Relaxed structures: CoNiGeSi

A uniaxial stress strained CoNiGeSi along [001]. Positive strain is tensile. Indices refer to the conventional cell of the ordered crystal (P21/m). The atoms and the rest of the lattice relaxed, so that the only stress is the imposed one.

CoNiGeSi (P21/m), relaxed in PBE (GPAW):
{"group": "P2_1/m", "cell": {"a": 5.183, "b": 3.346, "c": 5.925, "beta": 90.47}, "sites": [["Co", "2e", 0.4914, 0.25, 0.6881], ["Ge", "2e", 0.3146, 0.25, 0.0796], ["Ni", "2e", 0.0033, 0.75, 0.2117], ["Si", "2e", 0.1988, 0.75, 0.5776]]}

CoNiGeSi (P21/m), +0.75% uniaxial strain along [001], relaxed in PBE (GPAW):
{"group": "P2_1/m", "cell": {"a": 5.233, "b": 3.289, "c": 5.967, "beta": 90.47}, "sites": [["Co", "2e", 0.4922, 0.25, 0.6877], ["Ge", "2e", 0.3141, 0.25, 0.0771], ["Ni", "2e", 0.002, 0.75, 0.2105], ["Si", "2e", 0.1983, 0.75, 0.5744]]}

CoNiGeSi (P21/m), +1.5% uniaxial strain along [001], relaxed in PBE (GPAW):
{"group": "P2_1/m", "cell": {"a": 5.241, "b": 3.267, "c": 6.012, "beta": 90.53}, "sites": [["Co", "2e", 0.4928, 0.25, 0.688], ["Ge", "2e", 0.3134, 0.25, 0.0757], ["Ni", "2e", 0.0014, 0.75, 0.2111], ["Si", "2e", 0.1986, 0.75, 0.5728]]}

CoNiGeSi (P21/m), +2.25% uniaxial strain along [001], relaxed in PBE (GPAW):
{"group": "P2_1/m", "cell": {"a": 5.242, "b": 3.25, "c": 6.056, "beta": 90.59}, "sites": [["Co", "2e", 0.4934, 0.25, 0.6883], ["Ge", "2e", 0.3127, 0.25, 0.0746], ["Ni", "2e", 0.0009, 0.75, 0.212], ["Si", "2e", 0.1989, 0.75, 0.5716]]}

CoNiGeSi (P21/m), +2.25% uniaxial strain along [001], other dimensions held, relaxed in PBE (GPAW):
{"group": "P2_1/m", "cell": {"a": 5.179, "b": 3.35, "c": 6.056, "beta": 90.47}, "sites": [["Co", "2e", 0.4929, 0.25, 0.6899], ["Ge", "2e", 0.312, 0.25, 0.0776], ["Ni", "2e", 0.0021, 0.75, 0.2162], ["Si", "2e", 0.2011, 0.75, 0.576]]}
